Relaxed structures: ScZn3InO6

In ScZn3InO6, one Zn atom in 9 (site 3 of 3) was replaced by Al or Au. All runs used one cell of 33 atoms, in which the atoms and the lattice relaxed.

ScZn3InO6 (R3m), relaxed in r2SCAN:
{"group": "R3m", "cell": {"a": 3.357, "c": 41.909}, "sites": [["In", "3a", 0, 0, 0.0001], ["O", "3a", 0, 0, 0.0864], ["O", "3a", 0, 0, 0.1878], ["O", "3a", 0, 0, 0.3086], ["O", "3a", 0, 0, 0.6921], ["O", "3a", 0, 0, 0.804], ["O", "3a", 0, 0, 0.9153], ["Sc", "3a", 0, 0, 0.1368], ["Zn", "3a", 0, 0, 0.2618], ["Zn", "3a", 0, 0, 0.7385], ["Zn", "3a", 0, 0, 0.8684]]}

ScZn3InO6 (R3m), relaxed in r2SCAN+D3(BJ):
{"group": "R3m", "cell": {"a": 3.348, "c": 41.748}, "sites": [["In", "3a", 0, 0, 0.0001], ["O", "3a", 0, 0, 0.0864], ["O", "3a", 0, 0, 0.1879], ["O", "3a", 0, 0, 0.3086], ["O", "3a", 0, 0, 0.6921], ["O", "3a", 0, 0, 0.804], ["O", "3a", 0, 0, 0.9154], ["Sc", "3a", 0, 0, 0.1369], ["Zn", "3a", 0, 0, 0.2617], ["Zn", "3a", 0, 0, 0.7386], ["Zn", "3a", 0, 0, 0.8684]]}

Al substituting for Zn (site 3 of 3) in ScZn3InO6 (R3m), 1 in 9, relaxed in r2SCAN:
33
Lattice="0.001 5.8003 0.0003 5.0246 2.901 0.0006 -1.6762 -0.9678 -14.0067" pbc="T T T"
In 0.001 1.932 -13.977
In 3.347 1.932 -13.992
In 1.674 4.835 -13.976
O -0.008 -0.005 -12.924
O 1.682 2.894 -12.924
O 3.348 5.81 -12.924
Zn 0.017 0.01 -10.979
Zn 1.658 2.91 -10.978
Zn 3.35 5.781 -10.978
O 0 1.934 -10.383
O 1.676 4.834 -10.382
O 3.35 1.934 -10.286
Al 3.35 1.934 -8.497
Zn 0 1.933 -8.432
Zn 1.675 4.834 -8.432
O -0.175 -0.101 -7.971
O 1.849 2.799 -7.972
O 3.35 6.001 -7.971
O 0 1.933 -6.02
O 1.675 4.834 -6.02
O 3.35 1.934 -5.787
Sc 0 0 -5.723
Sc 1.674 2.9 -5.726
Sc 3.35 5.8 -5.726
O 0.018 0.01 -3.667
O 1.654 2.911 -3.671
O 3.349 5.777 -3.67
Zn -0.001 1.934 -2.973
Zn 3.346 1.932 -3
Zn 1.676 4.832 -2.972
O 0 1.938 -1.052
O 3.346 1.932 -1.07
O 1.679 4.832 -1.052

Al substituting for Zn (site 3 of 3) in ScZn3InO6 (R3m), 1 in 9, relaxed in PBEsol:
33
Lattice="0.0011 5.7886 0.0004 5.0148 2.8953 0.0008 -1.6732 -0.966 -13.9978" pbc="T T T"
In 0 1.928 -13.969
In 3.34 1.929 -13.986
In 1.671 4.825 -13.969
O -0.009 -0.005 -12.914
O 1.679 2.888 -12.913
O 3.342 5.799 -12.913
Zn 0.015 0.008 -10.97
Zn 1.658 2.903 -10.97
Zn 3.344 5.773 -10.969
O 0.001 1.93 -10.379
O 1.673 4.824 -10.379
O 3.344 1.93 -10.276
Al 3.343 1.93 -8.476
Zn 0 1.929 -8.43
Zn 1.671 4.824 -8.429
O -0.161 -0.093 -7.958
O 1.832 2.801 -7.959
O 3.343 5.974 -7.958
O 0 1.929 -6.002
O 1.671 4.824 -6.002
O 3.343 1.93 -5.817
Sc 0 0 -5.717
Sc 1.67 2.895 -5.72
Sc 3.343 5.788 -5.72
O 0.012 0.007 -3.668
O 1.656 2.901 -3.671
O 3.342 5.772 -3.671
Zn -0.001 1.93 -2.978
Zn 3.34 1.928 -2.996
Zn 1.672 4.822 -2.978
O 0 1.934 -1.058
O 3.339 1.928 -1.07
O 1.676 4.822 -1.058

Al substituting for Zn (site 3 of 3) in ScZn3InO6 (R3m), 1 in 9, relaxed in r2SCAN+D3(BJ):
33
Lattice="0.001 5.784 0.0004 5.0106 2.8929 0.0007 -1.6717 -0.9652 -13.9553" pbc="T T T"
In 0.001 1.926 -13.923
In 3.337 1.927 -13.94
In 1.669 4.821 -13.923
O -0.009 -0.005 -12.874
O 1.677 2.886 -12.874
O 3.339 5.794 -12.873
Zn 0.017 0.01 -10.934
Zn 1.654 2.902 -10.933
Zn 3.341 5.766 -10.933
O 0 1.928 -10.344
O 3.341 1.929 -10.25
O 1.671 4.82 -10.343
Al 3.34 1.929 -8.465
Zn 0 1.927 -8.397
Zn 1.67 4.82 -8.397
O -0.173 -0.1 -7.943
O 1.842 2.792 -7.944
O 3.34 5.983 -7.943
O 0 1.927 -6.006
O 1.67 4.82 -6.006
O 3.34 1.929 -5.771
Sc 0 0 -5.703
Sc 1.669 2.892 -5.706
Sc 3.34 5.783 -5.706
O 0.018 0.01 -3.654
O 1.649 2.903 -3.657
O 3.339 5.761 -3.657
Zn -0.001 1.929 -2.964
Zn 3.337 1.927 -2.991
Zn 1.671 4.818 -2.963
O 3.336 1.926 -1.067
O 0 1.932 -1.048
O 1.675 4.818 -1.048

Au substituting for Zn (site 3 of 3) in ScZn3InO6 (R3m), 1 in 9, spin-polarized, relaxed in r2SCAN:
33
Lattice="0.0024 5.8662 -0.0004 5.0839 2.9352 -0.0008 -1.693 -0.9774 -13.9344" pbc="T T T"
O -0.009 -0.005 -12.931
O 1.705 2.936 -12.93
O 3.397 5.875 -12.931
Zn 0.02 0.012 -10.983
Zn 1.68 2.946 -10.981
Zn 3.394 5.849 -10.982
O 0.004 1.957 -10.458
O 1.699 4.892 -10.458
O 3.394 1.96 -10.413
Zn -0.004 1.957 -8.493
Zn 1.695 4.884 -8.494
Au 3.408 1.967 -8.307
O 0.301 0.174 -7.761
O 1.381 3.108 -7.756
O 3.384 5.508 -7.757
O 3.392 1.958 -6.003
Sc 0.021 0.012 -5.707
Sc 1.674 2.947 -5.719
Sc 3.391 5.842 -5.719
O 0.002 1.955 -5.542
O 1.696 4.89 -5.542
O -0.041 -0.024 -3.586
O 1.736 2.91 -3.591
O 3.391 5.914 -3.592
Zn 0.001 1.959 -3.047
Zn 3.387 1.955 -2.979
Zn 1.699 4.888 -3.048
O 0.001 1.96 -1.083
O 1.7 4.887 -1.083
O 3.386 1.955 -1.04
In 0.004 0.003 -0.049
In 1.692 2.937 -0.034
In 3.391 5.863 -0.035

Au substituting for Zn (site 3 of 3) in ScZn3InO6 (R3m), 1 in 9, spin-polarized, relaxed in PBEsol:
33
Lattice="0.0012 5.8573 0.0002 5.0744 2.9297 0.0003 -1.6922 -0.977 -13.9048" pbc="T T T"
O -0.014 -0.008 -12.897
O 1.702 2.927 -12.896
O 3.387 5.867 -12.896
Zn 0.012 0.007 -10.951
Zn 1.68 2.937 -10.949
Zn 3.385 5.844 -10.949
O 0.002 1.952 -10.438
O 3.384 1.954 -10.356
O 1.693 4.883 -10.438
Zn -0.003 1.951 -8.479
Zn 1.69 4.879 -8.479
Au 3.387 1.955 -8.258
O 0.31 0.179 -7.739
O 1.376 3.107 -7.741
O 3.38 5.495 -7.741
O 3.383 1.953 -5.988
Sc 0.022 0.013 -5.704
Sc 1.668 2.942 -5.712
Sc 3.383 5.831 -5.712
O 0 1.952 -5.537
O 1.692 4.881 -5.537
O -0.039 -0.022 -3.585
O 1.729 2.907 -3.592
O 3.383 5.902 -3.592
Zn 0 1.956 -3.045
Zn 3.38 1.951 -2.982
Zn 1.695 4.88 -3.045
O 0.001 1.959 -1.084
O 1.698 4.879 -1.084
O 3.378 1.95 -1.044
In 0.004 0.003 -0.053
In 1.688 2.932 -0.031
In 3.384 5.854 -0.03

Au substituting for Zn (site 3 of 3) in ScZn3InO6 (R3m), 1 in 9, spin-polarized, relaxed in r2SCAN+D3(BJ):
33
Lattice="0.005 5.8481 -0.0008 5.072 2.9283 -0.0015 -1.6876 -0.9743 -13.8844" pbc="T T T"
O -0.007 -0.004 -12.884
O 1.705 2.928 -12.882
O 3.393 5.861 -12.883
Zn 0.022 0.013 -10.942
Zn 1.682 2.937 -10.938
Zn 3.39 5.836 -10.939
O 0.008 1.952 -10.424
O 3.391 1.958 -10.376
O 1.7 4.879 -10.425
Zn -0.008 1.953 -8.466
Zn 1.692 4.865 -8.467
Au 3.413 1.971 -8.276
O 0.298 0.172 -7.738
O 1.37 3.097 -7.729
O 3.372 5.486 -7.729
O 3.386 1.955 -5.985
Sc 0.021 0.012 -5.682
Sc 1.671 2.938 -5.701
Sc 3.385 5.826 -5.702
O 0.004 1.948 -5.519
O 1.694 4.877 -5.519
O -0.042 -0.024 -3.57
O 1.732 2.901 -3.578
O 3.384 5.897 -3.579
Zn 0.002 1.954 -3.039
Zn 3.378 1.95 -2.971
Zn 1.699 4.873 -3.039
O 0.003 1.955 -1.081
O 1.699 4.873 -1.081
O 3.379 1.951 -1.037
In 0.005 0.003 -0.05
In 1.689 2.929 -0.033
In 3.386 5.847 -0.034
